Relaxed structures: AlSc2N3

Films of AlSc2N3 with (001) faces were cut to different thicknesses. Each has the bulk's composition, and bare surfaces. Indices refer to the conventional cell of the ordered crystal (Immm). On the cubic axes of the simpler crystal in which Sc and Al aren't told apart, (001) is of the type {110}. The in-plane lattice was held at the bulk's, and all atoms relaxed.

The (001) surface of AlSc2N3 (Immm), 4.6 Å film, relaxed in PBE (VASP):
6
Lattice="4.4658 0 0 0 3.085 0 0 0 16.0705" pbc="T T F"
Sc 2.233 1.543 6.578
N 0 1.543 6.654
Al 0 0 8.035
N 2.233 0 8.035
N 0 1.543 9.417
Sc 2.233 1.543 9.493

The (001) surface of AlSc2N3 (Immm), 9.2 Å film, relaxed in PBE (VASP):
12
Lattice="4.4658 0 0 0 3.085 0 0 0 20.6887" pbc="T T F"
Sc 2.233 1.543 6.615
N 0 1.543 6.684
Al 0 0 7.898
N 2.233 0 7.976
N 0 1.543 9.534
Sc 2.233 1.543 9.636
Sc 0 0 11.053
N 2.233 0 11.154
N 0 1.543 12.713
Al 2.233 1.543 12.791
N 2.233 0 14.005
Sc 0 0 14.074

The (001) surface of AlSc2N3 (Immm), 13.9 Å film, relaxed in PBE (VASP):
18
Lattice="4.4658 0 0 0 3.085 0 0 0 25.307" pbc="T T F"
Sc 2.233 1.543 6.609
N 0 1.543 6.68
Al 0 0 7.917
N 2.233 0 7.985
N 0 1.543 9.511
Sc 2.233 1.543 9.615
Sc 0 0 11.107
N 2.233 0 11.207
N 0 1.543 12.654
Al 2.233 1.543 12.654
N 2.233 0 14.1
Sc 0 0 14.2
Sc 2.233 1.543 15.692
N 0 1.543 15.796
N 2.233 0 17.322
Al 0 0 17.39
N 0 1.543 18.627
Sc 2.233 1.543 18.698

The (001) surface of AlSc2N3 (Immm), 18.5 Å film, relaxed in PBE (VASP):
24
Lattice="4.4658 0 0 0 3.085 0 0 0 29.9253" pbc="T T F"
Sc 2.233 1.543 6.609
N 0 1.543 6.68
Al 0 0 7.913
N 2.233 0 7.982
N 0 1.543 9.516
Sc 2.233 1.543 9.618
Sc 0 0 11.095
N 2.233 0 11.193
N 0 1.543 12.665
Al 2.233 1.543 12.67
N 2.233 0 14.071
Sc 0 0 14.175
Sc 2.233 1.543 15.751
N 0 1.543 15.855
Al 0 0 17.255
N 2.233 0 17.261
N 0 1.543 18.732
Sc 2.233 1.543 18.83
Sc 0 0 20.307
N 2.233 0 20.409
N 0 1.543 21.944
Al 2.233 1.543 22.012
N 2.233 0 23.245
Sc 0 0 23.316
